Monoclinic Fe2IrRh3Pt3 from first principles

Fe2IrRh3Pt3 was modelled from Fe2Ir4Ni3 (C2/m) by replacing Ni by Pt, then replacing 75% of the Ir by Rh in an ordered pattern.

Method
Structure relaxed by PBEsol in our DFT code. Relaxed separately: the hybrid HSE06 (our DFT code) and the machine-learned potential MACE-MPA-0.

Computing times, on virtual CPUs of a shared AMD EPYC server
Method | k-points | One run
PBEsol (our DFT code) | 9×9×4 | 2.2 min on 2 CPUs
r2SCAN (Quantum ESPRESSO) | 9×9×4 | not given
TM (VASP) | 9×9×4 | not given
HSE06 (our DFT code) | 9×9×4 | 2.3 min on 16 CPUs
MACE-MPA-0 | n/a | under 1 s on 1 CPU
One run is the wall time to compute the 9-atom cell from scratch, at fixed geometry with those k-points, plus any analysis of its bands, orbitals and charges, which differs between methods.

HSE06 tends to make a metal's bands too wide and its moments too large, so a GGA is often nearer to measurement. Bulk Fe2IrRh3Pt3 was computed with parallel spins. At its relaxed geometry under PBEsol, the lower of two antiparallel starts ends about 40 meV per magnetic atom lower, so the moment, gap and stability given are not the ground state's.

Properties
Formation energy (eV/atom): PBEsol gives −0.066, MACE-MPA-0 gives −0.085
Spin moment per atom (μB): PBEsol gives 0.70, HSE06 gives 1.17
Volume per atom (Å³): PBEsol gives 13.69, MACE-MPA-0 gives 14.33
Bulk modulus (GPa): MACE-MPA-0 gives 253

It has no band gap in PBEsol, and the states at the Fermi level are mainly Rh d, Pt d and Fe d. It has none in HSE06 either. Local-orbital PBEsol in the program CP2K has no result, as it failed a test of convergence.

Stability
At 0 K, MACE-MPA-0 finds no imaginary vibration in a supercell of 72 atoms. Its PBEsol energy of mixing from Fe2Ir4Pt3 and Fe2Rh4Pt3 in the C2/m structure is −8 meV/atom.

Structure
The crystal is monoclinic, Cm (No. 8), with a = 8.440 Å, b = 3.821 Å, c = 8.036 Å, β = 108.0°. Its sites are Fe 2a (0.668, 0, 0.220), 2a (0.332, 0, 0.781); Pt 2a (0.999, 0, 0.000), 2a (0.670, 0, 0.558), 2a (0.330, 0, 0.442); Rh 2a (0.006, 0, 0.671), 2a (0.996, 0, 0.330), 2a (0.334, 0, 0.109); Ir 2a (0.665, 0, 0.891).